Relaxed structures: Pb7S2Se2Te3

In Pb7S2Se2Te3, one Pb atom in 14 (next to 2 S and 4 Se) was replaced by Al, In or Sn. All runs used one cell of 28 atoms, in which the atoms and the lattice relaxed.

Pb7S2Se2Te3 (P-1), relaxed in LDA (CP2K):
{"group": "P-1", "cell": {"a": 4.306, "b": 9.684, "c": 10.532, "alpha": 68.65, "beta": 89.98, "gamma": 77.17}, "sites": [["Pb", "1a", 0, 0, 0], ["Pb", "2i", 0.1398, 0.7192, 0.4161], ["Pb", "2i", 0.2897, 0.4205, 0.8782], ["Pb", "2i", 0.4282, 0.1431, 0.2648], ["S", "2i", 0.1392, 0.7219, 0.9288], ["Se", "2i", 0.4245, 0.1516, 0.7945], ["Te", "1b", 0, 0, 0.5], ["Te", "2i", 0.2887, 0.4228, 0.3509]]}

Al substituting for Pb (next to 2 S and 4 Se) in Pb7S2Se2Te3 (P-1), 1 in 14, relaxed in r2SCAN (our DFT code):
28
Lattice="-0.0362 -8.783 -0.0081 9.8162 -2.1554 0.1832 -3.9655 -4.3996 9.9885" pbc="T T T"
Pb 9.752 -6.511 0.197
S 7.712 -2.136 0.837
S 7.07 -6.569 0.964
Pb 3.331 -6.64 1.126
Pb 3.372 -2.109 1.1
Se 0.732 -2.279 2.244
Se 0.712 -6.485 2.301
Pb 7.489 -8.733 2.774
Pb 7.511 -4.373 2.752
Te 4.338 -4.353 3.44
Te 4.291 -8.805 3.55
Pb 1.092 -8.787 4.209
Pb 1.175 -4.367 4.251
Te -1.984 -8.798 5.094
Te -1.932 -4.376 5.061
Pb 4.641 -11.005 5.663
Pb 4.686 -6.563 5.74
Te 1.626 -10.979 6.834
Te 1.621 -6.58 6.756
Pb -1.588 -10.99 7.32
Pb -1.595 -6.582 7.289
Se 5.133 -13.292 8.163
Se 5.19 -8.601 8.162
Pb 2.082 -8.758 8.935
Pb 2.262 -13.242 8.991
S -0.923 -8.802 9.395
S -2.012 -13.163 9.532
Al 5.569 -6.565 9.476

Al substituting for Pb (next to 2 S and 4 Se) in Pb7S2Se2Te3 (P-1), 1 in 14, relaxed in PBEsol (our DFT code):
28
Lattice="-0.0461 -8.6935 -0.0053 9.6302 -2.1217 0.131 -3.947 -4.3622 9.8059" pbc="T T T"
Pb -0.033 -4.34 0.054
S 7.481 -2.116 0.757
S 6.821 -6.492 0.872
Pb 3.389 -6.558 1.123
Pb 3.369 -2.077 1.078
Se 0.703 -2.206 2.129
Se 0.69 -6.455 2.176
Pb 7.334 -8.635 2.714
Pb 7.348 -4.325 2.687
Te 4.224 -4.3 3.342
Te 4.189 -8.719 3.448
Pb 1.118 -4.322 4.137
Pb 1.061 -8.694 4.152
Te -1.945 -4.338 4.95
Te -1.993 -8.718 4.962
Pb 4.519 -10.887 5.603
Pb 4.556 -6.489 5.646
Te 1.526 -10.863 6.644
Te 1.52 -6.493 6.571
Pb -1.612 -10.879 7.22
Pb -1.603 -6.533 7.188
Se 5.014 -8.534 7.948
Se 4.961 -13.14 7.967
Pb 2.123 -13.086 8.84
Pb 2.033 -8.659 8.778
S -1.005 -8.713 9.175
S -1.965 -13.039 9.316
Al 5.425 -6.507 9.298

Al substituting for Pb (next to 2 S and 4 Se) in Pb7S2Se2Te3 (P-1), 1 in 14, relaxed in LDA (CP2K):
28
Lattice="-0.0499 -8.5497 -0.0078 9.5004 -2.0816 0.1624 -3.8619 -4.2892 9.6667" pbc="T T T"
Pb 9.436 -6.352 0.171
S 7.337 -2.072 0.814
S 6.759 -6.376 0.904
Pb 3.346 -6.466 1.079
Pb 3.356 -2.034 1.053
Se 0.702 -6.356 2.149
Se 0.714 -2.155 2.1
Pb 7.23 -8.486 2.687
Pb 7.244 -4.253 2.67
Te 4.191 -4.233 3.335
Te 4.161 -8.564 3.433
Pb 1.116 -4.246 4.043
Pb 1.052 -8.556 4.066
Te -1.94 -8.567 4.9
Te -1.884 -4.266 4.901
Pb 4.472 -10.708 5.539
Pb 4.518 -6.376 5.591
Te 1.528 -6.374 6.504
Te 1.525 -10.69 6.567
Pb -1.586 -10.7 7.097
Pb -1.568 -6.429 7.077
Se 4.909 -12.908 7.908
Se 4.984 -8.389 7.892
Pb 1.997 -8.515 8.637
Pb 2.049 -12.872 8.716
S -0.939 -8.563 9.072
S -1.887 -12.817 9.201
Al 5.383 -6.388 9.262

In substituting for Pb (next to 2 S and 4 Se) in Pb7S2Se2Te3 (P-1), 1 in 14, relaxed in r2SCAN (our DFT code):
{"group": "P-1", "cell": {"a": 8.798, "b": 9.958, "c": 11.657, "alpha": 65.19, "beta": 67.84, "gamma": 77.31}, "sites": [["In", "1a", 0, 0, 0], ["Pb", "1d", 0.5, 0, 0], ["Pb", "2i", 0.0796, 0.1447, 0.2651], ["Pb", "2i", 0.1398, 0.2815, 0.5811], ["Pb", "2i", 0.2049, 0.4123, 0.8804], ["Pb", "2i", 0.2912, 0.5851, 0.1228], ["Pb", "2i", 0.3643, 0.7233, 0.4103], ["Pb", "2i", 0.417, 0.8543, 0.7361], ["S", "2i", 0.1004, 0.7355, 0.9325], ["S", "2i", 0.3972, 0.2761, 0.0702], ["Se", "2i", 0.1783, 0.8521, 0.2019], ["Se", "2i", 0.305, 0.1474, 0.8001], ["Te", "2i", 0.0354, 0.577, 0.648], ["Te", "2i", 0.2505, 0.9997, 0.4993], ["Te", "2i", 0.4721, 0.425, 0.3504]]}

In substituting for Pb (next to 2 S and 4 Se) in Pb7S2Se2Te3 (P-1), 1 in 14, relaxed in PBEsol (our DFT code):
{"group": "P-1", "cell": {"a": 8.686, "b": 9.802, "c": 11.516, "alpha": 65.1, "beta": 67.87, "gamma": 77.29}, "sites": [["In", "1a", 0, 0, 0], ["Pb", "1d", 0.5, 0, 0], ["Pb", "2i", 0.0809, 0.1433, 0.2639], ["Pb", "2i", 0.139, 0.2807, 0.5831], ["Pb", "2i", 0.2037, 0.4242, 0.879], ["Pb", "2i", 0.2923, 0.5766, 0.1251], ["Pb", "2i", 0.3669, 0.7246, 0.4066], ["Pb", "2i", 0.4159, 0.8571, 0.7367], ["S", "2i", 0.1031, 0.7247, 0.9322], ["S", "2i", 0.396, 0.2794, 0.0707], ["Se", "2i", 0.1789, 0.8518, 0.2012], ["Se", "2i", 0.3047, 0.1472, 0.8007], ["Te", "2i", 0.0363, 0.5791, 0.6461], ["Te", "2i", 0.2505, 0.9997, 0.4991], ["Te", "2i", 0.4714, 0.4223, 0.3532]]}

In substituting for Pb (next to 2 S and 4 Se) in Pb7S2Se2Te3 (P-1), 1 in 14, relaxed in LDA (CP2K):
{"group": "P-1", "cell": {"a": 8.569, "b": 9.659, "c": 11.333, "alpha": 65.21, "beta": 67.82, "gamma": 77.29}, "sites": [["In", "1a", 0, 0, 0], ["Pb", "1d", 0.5, 0, 0], ["Pb", "2i", 0.0813, 0.1436, 0.2641], ["Pb", "2i", 0.1389, 0.2804, 0.5834], ["Pb", "2i", 0.2038, 0.425, 0.8787], ["Pb", "2i", 0.2925, 0.5764, 0.1251], ["Pb", "2i", 0.3672, 0.7246, 0.4065], ["Pb", "2i", 0.4164, 0.8571, 0.7366], ["S", "2i", 0.1027, 0.7256, 0.9318], ["S", "2i", 0.3956, 0.2787, 0.0712], ["Se", "2i", 0.18, 0.8507, 0.2021], ["Se", "2i", 0.306, 0.1487, 0.7999], ["Te", "2i", 0.0354, 0.5784, 0.6469], ["Te", "2i", 0.2506, 0.9996, 0.4992], ["Te", "2i", 0.4709, 0.4225, 0.3526]]}

Sn substituting for Pb (next to 2 S and 4 Se) in Pb7S2Se2Te3 (P-1), 1 in 14, relaxed in r2SCAN (our DFT code):
28
Lattice="0.0008 -8.8352 -0.0005 9.8322 -2.2096 0.0803 -4.0562 -4.4167 10.0073" pbc="T T T"
S 6.928 -6.63 0.825
S 7.021 -2.21 0.775
Pb 3.444 -2.203 1.245
Pb 3.47 -6.634 1.253
Se 0.671 -6.619 2.103
Se 0.668 -2.221 2.099
Pb 7.295 -8.828 2.719
Pb 7.294 -4.431 2.713
Te 4.293 -8.851 3.591
Te 4.3 -4.405 3.591
Pb 1.023 -8.831 4.14
Pb 1.039 -4.426 4.116
Te -1.958 -4.419 5.049
Te -1.962 -8.836 5.071
Pb 4.68 -11.044 5.87
Pb 4.68 -6.625 5.854
Te 1.606 -11.038 6.555
Te 1.595 -6.633 6.557
Pb -1.612 -6.615 7.349
Pb -1.611 -11.054 7.359
Se 5.241 -13.303 8.063
Se 5.215 -8.787 8.071
Pb 1.983 -13.244 8.782
Pb 1.962 -8.842 8.781
S -0.805 -13.248 9.353
S -0.877 -8.842 9.359
Sn 5.489 -6.628 9.999
Pb 5.573 -11.044 10.056

Sn substituting for Pb (next to 2 S and 4 Se) in Pb7S2Se2Te3 (P-1), 1 in 14, relaxed in PBEsol (our DFT code):
28
Lattice="0.0027 -8.7203 -0.0008 9.6148 -2.1831 0.017 -4.0287 -4.3579 9.8973" pbc="T T T"
S 6.701 -6.546 0.729
S 6.808 -2.189 0.705
Pb 3.477 -6.546 1.222
Pb 3.438 -2.169 1.211
Se 0.627 -6.569 2.021
Se 0.626 -2.168 2.02
Pb 7.142 -4.362 2.648
Pb 7.151 -8.716 2.651
Te 4.162 -8.74 3.505
Te 4.16 -4.353 3.502
Pb 1.002 -8.713 4.104
Pb 1 -4.366 4.071
Te -1.977 -8.724 4.981
Te -1.974 -4.364 4.972
Pb 4.552 -10.898 5.808
Pb 4.545 -6.534 5.774
Te 1.49 -10.909 6.427
Te 1.481 -6.54 6.427
Pb -1.61 -10.902 7.296
Pb -1.611 -6.526 7.289
Se 5.027 -13.124 7.909
Se 5.005 -8.689 7.912
Pb 1.935 -13.07 8.683
Pb 1.937 -8.725 8.676
S -0.923 -13.083 9.207
S -0.975 -8.728 9.213
Pb 5.459 -10.9 9.901
Sn 5.39 -6.534 9.893

Sn substituting for Pb (next to 2 S and 4 Se) in Pb7S2Se2Te3 (P-1), 1 in 14, relaxed in LDA (CP2K):
28
Lattice="0.0053 -8.6018 -0.0001 9.5024 -2.1563 0.0463 -3.9499 -4.2984 9.7363" pbc="T T T"
S 6.734 -2.163 0.739
S 6.657 -6.461 0.759
Pb 3.416 -6.452 1.204
Pb 3.396 -2.143 1.194
Se 0.652 -6.475 2.014
Se 0.652 -2.148 2.013
Pb 7.056 -8.596 2.616
Pb 7.05 -4.305 2.608
Te 4.143 -8.622 3.476
Te 4.142 -4.299 3.475
Pb 0.991 -8.596 4.029
Pb 0.99 -4.305 3.997
Te -1.918 -8.608 4.913
Te -1.916 -4.306 4.905
Pb 4.503 -10.749 5.716
Pb 4.499 -6.446 5.687
Te 1.513 -10.763 6.355
Te 1.507 -6.454 6.354
Pb -1.592 -10.749 7.162
Pb -1.593 -6.44 7.151
Se 5.016 -12.944 7.815
Se 5.002 -8.578 7.817
Pb 1.902 -12.895 8.548
Pb 1.902 -8.604 8.538
S -0.874 -12.906 9.084
S -0.905 -8.613 9.085
Sn 5.358 -6.447 9.749
Pb 5.402 -10.75 9.757
